Relaxed structures: Ga3AlSb4

In Ga3AlSb4, every Sb atom was replaced by N, P or As. Each began in the structure of Ga3AlSb4, and the atoms and the lattice relaxed within its symmetry.

Ga3AlN4 (P-4m2), relaxed in PBEsol (VASP):
{"group": "P-4m2", "cell": {"a": 3.161, "c": 8.916}, "sites": [["Al", "1d", 0, 0, 0.5], ["Ga", "1a", 0, 0, 0], ["Ga", "2f", 0.5, 0.5, 0.2539], ["N", "2g", 0, 0.5, 0.1268], ["N", "2g", 0, 0.5, 0.618]]}
